Relaxed structures: AlSCl

In AlSCl, every Cl atom was replaced by Br or I. Each began in the structure of AlSCl, and the atoms and the lattice relaxed within its symmetry.

AlSCl (C2/m), relaxed in r2SCAN+D3(BJ) (VASP):
{"group": "C2/m", "cell": {"a": 13.626, "b": 3.644, "c": 6.448, "beta": 117.98}, "sites": [["Al", "4i", 0.1732, 0, 0.0445], ["Cl", "4i", 0.1166, 0, 0.2953], ["S", "4i", 0.1356, 0.5, 0.8069]]}

AlSCl (C2/m), relaxed in rev-vdW-DF2 (VASP):
{"group": "C2/m", "cell": {"a": 13.623, "b": 3.659, "c": 6.45, "beta": 118.25}, "sites": [["Al", "4i", 0.1718, 0, 0.0437], ["Cl", "4i", 0.1154, 0, 0.2976], ["S", "4i", 0.1346, 0.5, 0.8029]]}

AlSCl (C2/m), relaxed in r2SCAN+rVV10 (VASP):
{"group": "C2/m", "cell": {"a": 13.635, "b": 3.647, "c": 6.445, "beta": 118.09}, "sites": [["Al", "4i", 0.1732, 0, 0.0448], ["Cl", "4i", 0.1167, 0, 0.2962], ["S", "4i", 0.1353, 0.5, 0.8065]]}

AlSBr (C2/m), relaxed in r2SCAN+D3(BJ) (VASP):
{"group": "C2/m", "cell": {"a": 13.996, "b": 3.689, "c": 6.666, "beta": 115.24}, "sites": [["Al", "4i", 0.1748, 0, 0.0451], ["Br", "4i", 0.1119, 0, 0.304], ["S", "4i", 0.1429, 0.5, 0.8225]]}

AlSBr (C2/m), relaxed in r2SCAN+rVV10 (VASP):
{"group": "C2/m", "cell": {"a": 13.99, "b": 3.691, "c": 6.657, "beta": 115.65}, "sites": [["Al", "4i", 0.1747, 0, 0.0449], ["Br", "4i", 0.1122, 0, 0.3048], ["S", "4i", 0.1422, 0.5, 0.8208]]}

AlSI (C2/m), relaxed in r2SCAN+D3(BJ) (VASP):
{"group": "C2/m", "cell": {"a": 14.443, "b": 3.81, "c": 6.903, "beta": 109.22}, "sites": [["Al", "4i", 0.1776, 0, 0.0512], ["I", "4i", 0.1025, 0, 0.3247], ["S", "4i", 0.1534, 0.5, 0.8508]]}

AlSI (C2/m), relaxed in rev-vdW-DF2 (VASP):
{"group": "C2/m", "cell": {"a": 14.404, "b": 3.82, "c": 6.887, "beta": 110.98}, "sites": [["Al", "4i", 0.1758, 0, 0.0485], ["I", "4i", 0.1028, 0, 0.3261], ["S", "4i", 0.1512, 0.5, 0.8425]]}

AlSI (C2/m), relaxed in r2SCAN+rVV10 (VASP):
{"group": "C2/m", "cell": {"a": 14.421, "b": 3.814, "c": 6.889, "beta": 109.47}, "sites": [["Al", "4i", 0.1772, 0, 0.0507], ["I", "4i", 0.1025, 0, 0.3257], ["S", "4i", 0.1531, 0.5, 0.8496]]}

AlSBr (C2/m), held on the lattice of AlSCl, relaxed in r2SCAN+D3(BJ) (VASP):
{"group": "C2/m", "cell": {"a": 13.625, "b": 3.644, "c": 6.447, "beta": 117.98}, "sites": [["Al", "4i", 0.1714, 0, 0.0395], ["Br", "4i", 0.1122, 0, 0.3112], ["S", "4i", 0.1372, 0.5, 0.8053]]}

AlSBr (C2/m), held on the lattice of AlSCl, relaxed in rev-vdW-DF2 (VASP):
{"group": "C2/m", "cell": {"a": 13.623, "b": 3.659, "c": 6.45, "beta": 118.25}, "sites": [["Al", "4i", 0.169, 0, 0.0363], ["Br", "4i", 0.1108, 0, 0.3128], ["S", "4i", 0.1368, 0.5, 0.7998]]}

AlSBr (C2/m), held on the lattice of AlSCl, relaxed in r2SCAN+rVV10 (VASP):
{"group": "C2/m", "cell": {"a": 13.636, "b": 3.647, "c": 6.445, "beta": 118.08}, "sites": [["Al", "4i", 0.1716, 0, 0.0402], ["Br", "4i", 0.1125, 0, 0.3123], ["S", "4i", 0.1368, 0.5, 0.805]]}
